Relaxed structures: HfTiO4

In HfTiO4, a fraction x of the Ti atoms was replaced by Sn. Every composition used one cell of 12 atoms with 2 of these sites, and the atoms and the lattice relaxed.

HfSnO4 (C2/m), relaxed in PBEsol (VASP):
{"group": "C2/m", "cell": {"a": 11.278, "b": 3.951, "c": 7.951, "beta": 110.46}, "sites": [["Hf", "4i", 0.1285, 0, 0.1852], ["O", "4i", 0.073, 0, 0.913], ["O", "4i", 0.0782, 0, 0.4111], ["O", "4i", 0.1702, 0.5, 0.7111], ["O", "4i", 0.1804, 0.5, 0.2104], ["Sn", "4i", 0.1198, 0, 0.685]]}
